Crystal record: CuAgCr2Ti2S8 (Imm2)

This crystal was built from CuCrTiS4 (I212121) by replacing 50% of the Cu by Ag in an ordered pattern.

Method
Structure relaxed by r2SCAN in the program VASP. Relaxed separately: PBEsol (VASP) and the machine-learned potential MACE-MPA-0.

Computing times, on virtual CPUs of a shared Intel Xeon server
Method | k-points | One run
r2SCAN (VASP) | 6×6×6 | not given
r2SCAN (GPAW) | 6×6×6 | 16 min on 8 CPUs
PBEsol (VASP) | 6×6×6 | not given
MACE-MPA-0 | n/a | under 1 s on 1 CPU
One run is the wall time to compute the 14-atom cell from scratch, at fixed geometry with those k-points, plus any analysis of its bands, orbitals and charges, which differs between methods.

The formation energy's elemental references include the S8 molecule. Bulk CuAgCr2Ti2S8 was computed with parallel spins. At its relaxed geometry under PBEsol, one antiparallel start ends within 15 meV per magnetic atom, so the true order is left open.

Structure
The crystal is orthorhombic, Imm2 (No. 44), with a = 7.088 Å, b = 7.199 Å, c = 10.066 Å. Its sites are S 4d (0, 0.262, 0.5041), 4c (0.264, 0, 0.2440), 4d (0, 0.228, 0.9861), 4c (0.220, 0, 0.7623); Ti 4c (0.253, 0, 0.0048); Cr 4d (0, 0.250, 0.7484); Ag 2b (0, 1/2, 0.1264); Cu 2a (0, 0, 0.3743). Ti has 6 S at 2.41 to 2.45 Å; Cr has 6 S at 2.39 to 2.46 Å; Cu has 4 S at 2.29 Å.

Properties
Method | Formation energy (eV/atom) | Spin moment per atom (μB) | Volume per atom (Å³)
r2SCAN | −1.104 | 0.43 | 18.35
PBEsol | −0.897 | 0.43 | 17.56
MACE-MPA-0 | −0.858 | n/a | 18.70

It has no band gap in r2SCAN.

Stability
At 0 K, MACE-MPA-0 finds a vibration that is very soft or unstable. Its r2SCAN energy of mixing from CuCrTiS4 and AgCrTiS4 in the Imma structure is +8 meV/atom.